Computed properties of Zr2Fe8Si3Ge (Amm2)

This crystal was derived from ZrFe4Si2 (P42/mnm) by replacing 25% of the Si by Ge in an ordered pattern.

PBEsol: plane-wave DFT (our DFT code), gave the structure
HSE06: hybrid DFT (our DFT code), relaxed for itself
MACE-MPA-0: machine-learned potential, relaxed for itself
r2SCAN: meta-GGA DFT (our DFT code), relaxed for itself

Computing times, on virtual CPUs of a shared AMD EPYC server
Method | k-points | One run
PBEsol (our DFT code) | 5×5×8 | 2.7 min on 1 CPU
r2SCAN (our DFT code) | 5×5×8 | 91 s on 2 CPUs
rMS-RPBEl (VASP) | 5×5×8 | not given
HSE06 (our DFT code) | 5×5×8 | 2.1 min on 16 CPUs
HISS (our DFT code) | 5×5×8 | 3.1 min on 16 CPUs
MACE-MPA-0 | n/a | under 1 s on 1 CPU
PBEsol+DMFT (w2dynamics) | 10×6×6 | not given
One run is the wall time to compute the 14-atom cell from scratch, at fixed geometry with those k-points, plus any analysis of its bands, orbitals and charges, which differs between methods. DMFT's k-points and times are for primitive cells, which can have fewer atoms, and one run covers its bands and all the iterations of its loop.

HSE06 tends to make a metal's bands too wide and its moments too large, so a GGA is often nearer to measurement. The density of states is a broadened average over interpolated bands, and can be 20% or more from the value at the Fermi level itself. The spins were started parallel, and another order may lie lower.

Formation energy (eV/atom): PBEsol gives −0.539, MACE-MPA-0 gives −0.447
Spin moment per atom (μB): PBEsol gives 0.46, HSE06 gives 1.58, r2SCAN gives 1.34
Volume per atom (Å³): PBEsol gives 12.42, MACE-MPA-0 gives 12.96
Bulk modulus (GPa): PBEsol gives 213, MACE-MPA-0 gives 164
Density of states within 0.4 eV of E_F (states/eV per atom): PBEsol gives 0.93, HSE06 gives 0.38, r2SCAN gives 0.65
Shear modulus (GPa): PBEsol gives 100, MACE-MPA-0 gives 74
Debye temperature from elasticity (K): PBEsol gives 525, MACE-MPA-0 gives 453

It has no band gap in PBEsol, and the states at the Fermi level are mainly Fe d. It has none in HSE06 or HISS either. Dynamical mean-field theory (PBEsol+DMFT in w2dynamics; U = 6.6 eV and J = 0.82 eV on Fe d) describes the paramagnet at 600 K. Such results depend on U and J. The paramagnet is a Fermi liquid. It has a mass enhancement of 1.8 and no large unscreened d moment.

At 0 K, PBEsol finds no imaginary vibration at the zone centre, though r2SCAN finds it unstable against strain.

The crystal is orthorhombic, Amm2 (No. 38), with a = 3.687 Å, b = 9.747 Å, c = 9.676 Å. Its sites are Ge 2a (0, 0, 0.285); Si 2a (0, 0, 0.718), 4e (1/2, 0.282, 0.500); Fe 4d (0, 0.226, 0.366), 4d (0, 0.282, 0.132), 4e (1/2, 0.369, 0.280), 4e (1/2, 0.138, 0.220); Zr 2a (0, 0, 0.000), 2b (1/2, 0, 0.502).